Crystal record: Ta5MoN6 (Pmm2)

This crystal was derived from Ta5NbN6 (Pmm2; itself made from TaN by substitution) by replacing Nb by Mo.

The geometry is from r2SCAN (VASP, 520 eV cutoff) under symmetry constraints. Values from the machine-learned potential PET-OMAD-S follow a separate relaxation.

Computing times, on virtual CPUs of a shared Intel Xeon server
Method | k-points | One run
r2SCAN (VASP) | 12×4×7 | not given
r2SCAN (GPAW) | 12×4×7 | 8.8 min on 8 CPUs
revTPSS (VASP) | 12×4×7 | not given
PET-OMAD-S | n/a | under 1 s on 1 CPU
One run is the wall time to compute the 12-atom cell from scratch, at fixed geometry with those k-points, plus any analysis of its bands, orbitals and charges, which differs between methods.

The density of states is a broadened average over interpolated bands, and can be 20% or more from the value at the Fermi level itself.

The crystal is orthorhombic (Pmm2). Its primitive cell in fractional coordinates:
a, b, c = 2.938, 8.622, 5.071 Å; α, β, γ = 90°, 90°, 90°
N 0.5 0.1647 0.1647
N 0.5 0.8353 0.1647
N 0.5 0.5 0.1678
N 0 0.1658 0.668
N 0 0.8342 0.668
N 0 0.5 0.6659
Mo 0.5 0 0.5014
Ta 0 0 0.9984
Ta 0 0.667 0.0006
Ta 0 0.333 0.0006
Ta 0.5 0.6681 0.4998
Ta 0.5 0.3319 0.4998

Property | r2SCAN | PET-OMAD-S
Formation energy (eV/atom) | −1.198 | −1.232
Volume per atom (Å³) | 10.70 | 10.51
Bulk modulus (GPa) | n/a | 322
Density of states within 0.4 eV of E_F (states/eV per atom) | 0.18 | n/a

It has no band gap in r2SCAN, and the states at the Fermi level are mainly Ta d and Mo d.

At 0 K, PET-OMAD-S finds no imaginary vibration in a supercell of 48 atoms.